Relaxed structures: CoSiGe

In CoSiGe, a fraction x of the Si atoms was replaced by Al. Every composition used one cell of 12 atoms with 4 of these sites, and the atoms and the lattice relaxed.

CoSiGe (P4/nmm), relaxed in r2SCAN (VASP):
{"group": "P4/nmm", "origin": 2, "cell": {"a": 3.832, "c": 5.512}, "sites": [["Co", "2c", 0.25, 0.25, 0.2336], ["Ge", "2b", 0.25, 0.75, 0.5], ["Si", "2a", 0.25, 0.75, 0]]}

CoSiGe (P4/nmm), relaxed in PBEsol (VASP):
{"group": "P4/nmm", "origin": 2, "cell": {"a": 3.838, "c": 5.504}, "sites": [["Co", "2c", 0.25, 0.25, 0.2328], ["Ge", "2b", 0.25, 0.75, 0.5], ["Si", "2a", 0.25, 0.75, 0]]}

CoSiGe (P4/nmm), relaxed in vdW-DF3-opt2 (Quantum ESPRESSO):
{"group": "P4/nmm", "origin": 2, "cell": {"a": 3.855, "c": 5.569}, "sites": [["Co", "2c", 0.25, 0.25, 0.2309], ["Ge", "2b", 0.25, 0.75, 0.5], ["Si", "2a", 0.25, 0.75, 0]]}

Co4AlSi3Ge4 (I-42m), relaxed in PBEsol (VASP):
{"group": "I-42m", "cell": {"a": 5.462, "c": 10.996}, "sites": [["Al", "2a", 0, 0, 0], ["Co", "8i", 0.2404, 0.2404, 0.3789], ["Ge", "4d", 0, 0.5, 0.25], ["Ge", "4e", 0, 0, 0.2449], ["Si", "2b", 0, 0, 0.5], ["Si", "4c", 0, 0.5, 0]]}

Co4AlSi3Ge4 (I-42m), relaxed in vdW-DF3-opt2 (Quantum ESPRESSO):
{"group": "I-42m", "cell": {"a": 5.493, "c": 11.099}, "sites": [["Al", "2a", 0, 0, 0], ["Co", "8i", 0.24, 0.24, 0.3799], ["Ge", "4d", 0, 0.5, 0.25], ["Ge", "4e", 0, 0, 0.2444], ["Si", "2b", 0, 0, 0.5], ["Si", "4c", 0, 0.5, 0]]}

Co2AlSiGe2 (P-4m2), relaxed in r2SCAN (VASP):
{"group": "P-4m2", "cell": {"a": 3.907, "c": 5.479}, "sites": [["Al", "1b", 0.5, 0.5, 0], ["Co", "2g", 0, 0.5, 0.2505], ["Ge", "1c", 0.5, 0.5, 0.5], ["Ge", "1d", 0, 0, 0.5], ["Si", "1a", 0, 0, 0]]}

Co2AlSiGe2 (P-4m2), relaxed in PBEsol (VASP):
{"group": "P-4m2", "cell": {"a": 3.903, "c": 5.471}, "sites": [["Al", "1b", 0.5, 0.5, 0], ["Co", "2g", 0, 0.5, 0.2506], ["Ge", "1c", 0.5, 0.5, 0.5], ["Ge", "1d", 0, 0, 0.5], ["Si", "1a", 0, 0, 0]]}

Co2AlSiGe2 (P-4m2), relaxed in vdW-DF3-opt2 (Quantum ESPRESSO):
{"group": "P-4m2", "cell": {"a": 3.925, "c": 5.498}, "sites": [["Al", "1b", 0.5, 0.5, 0], ["Co", "2g", 0, 0.5, 0.2501], ["Ge", "1c", 0.5, 0.5, 0.5], ["Ge", "1d", 0, 0, 0.5], ["Si", "1a", 0, 0, 0]]}

Co4Al3SiGe4 (I-42m), relaxed in PBEsol (VASP):
{"group": "I-42m", "cell": {"a": 5.571, "c": 10.983}, "sites": [["Al", "2a", 0, 0, 0], ["Al", "4c", 0, 0.5, 0], ["Co", "8i", 0.2408, 0.2408, 0.6286], ["Ge", "4d", 0, 0.5, 0.25], ["Ge", "4e", 0, 0, 0.2443], ["Si", "2b", 0, 0, 0.5]]}

Co4Al3SiGe4 (I-42m), relaxed in vdW-DF3-opt2 (Quantum ESPRESSO):
{"group": "I-42m", "cell": {"a": 5.602, "c": 11.024}, "sites": [["Al", "2a", 0, 0, 0], ["Al", "4c", 0, 0.5, 0], ["Co", "8i", 0.2406, 0.2406, 0.6284], ["Ge", "4d", 0, 0.5, 0.25], ["Ge", "4e", 0, 0, 0.2438], ["Si", "2b", 0, 0, 0.5]]}

CoAlGe (P4/nmm), relaxed in r2SCAN (VASP):
{"group": "P4/nmm", "origin": 2, "cell": {"a": 3.986, "c": 5.497}, "sites": [["Al", "2a", 0.25, 0.75, 0], ["Co", "2c", 0.25, 0.25, 0.2656], ["Ge", "2b", 0.25, 0.75, 0.5]]}

CoAlGe (P4/nmm), relaxed in PBEsol (VASP):
{"group": "P4/nmm", "origin": 2, "cell": {"a": 3.976, "c": 5.504}, "sites": [["Al", "2a", 0.25, 0.75, 0], ["Co", "2c", 0.25, 0.25, 0.2654], ["Ge", "2b", 0.25, 0.75, 0.5]]}

CoAlGe (P4/nmm), relaxed in vdW-DF3-opt2 (Quantum ESPRESSO):
{"group": "P4/nmm", "origin": 2, "cell": {"a": 3.998, "c": 5.518}, "sites": [["Al", "2a", 0.25, 0.75, 0], ["Co", "2c", 0.25, 0.25, 0.2649], ["Ge", "2b", 0.25, 0.75, 0.5]]}
